Pb3Hf2SnO9 (P4mm)

This crystal was derived from Pb3Ti2SnO9 (P4mm; itself made from PbTiO3 by substitution) by replacing Ti by Hf.

How was it computed?
The geometry is from PBEsol (VASP, 520 eV cutoff) under symmetry constraints. Single-point runs followed with r2SCAN+rVV10 (VASP).

Computing times, on virtual CPUs of a shared server
Method | k-points | One run
PBEsol (VASP) | 8×8×3 | 2.7 min on 4 CPUs
r2SCAN+rVV10 (VASP) | 8×8×3 | 11 min on 2 CPUs
One run is the wall time to compute the 15-atom cell from scratch, at fixed geometry with those k-points, plus any analysis of its bands, orbitals and charges, which differs between methods.

A machine-learned potential finds that this structure, once disturbed, distorts and gains at least 6 meV per atom. Spin-orbit coupling is left out of the properties listed below, though the crystal holds Pb.

What does the calculation predict?
Band gap (eV): PBEsol gives 2.33, r2SCAN+rVV10 gives 2.79
Formation energy (eV/atom): PBEsol gives −2.269
Volume per atom (Å³): PBEsol gives 13.92
Harmonic-mean electron mass (m_e): PBEsol gives 0.328, r2SCAN+rVV10 gives 0.333
Harmonic-mean hole mass (m_e): PBEsol gives 0.72, r2SCAN+rVV10 gives 0.75

In PBEsol the gap is indirect; the valence edge is mainly O p and Pb s; the conduction edge is mainly Pb p. The machine-learned potential SevenNet-0 has no result, as it relaxes the parent to another structure.

Where are the atoms?
The crystal is tetragonal (P4mm). Its primitive cell in POSCAR format:
Pb3Hf2SnO9
1.0
4.1035 0 0
0 4.1035 0
0 0 12.4022
O Hf Sn Pb
9 2 1 3
Direct
0 0.5 0.1622
0.5 0 0.1622
0.5 0.5 0.3431
0 0.5 0.4995
0.5 0 0.4995
0.5 0.5 0.6774
0 0.5 0.8324
0.5 0 0.8324
0.5 0.5 0.0121
0.5 0.5 0.5171
0.5 0.5 0.8513
0.5 0.5 0.1822
0 0 0.0401
0 0 0.3724
0 0 0.7063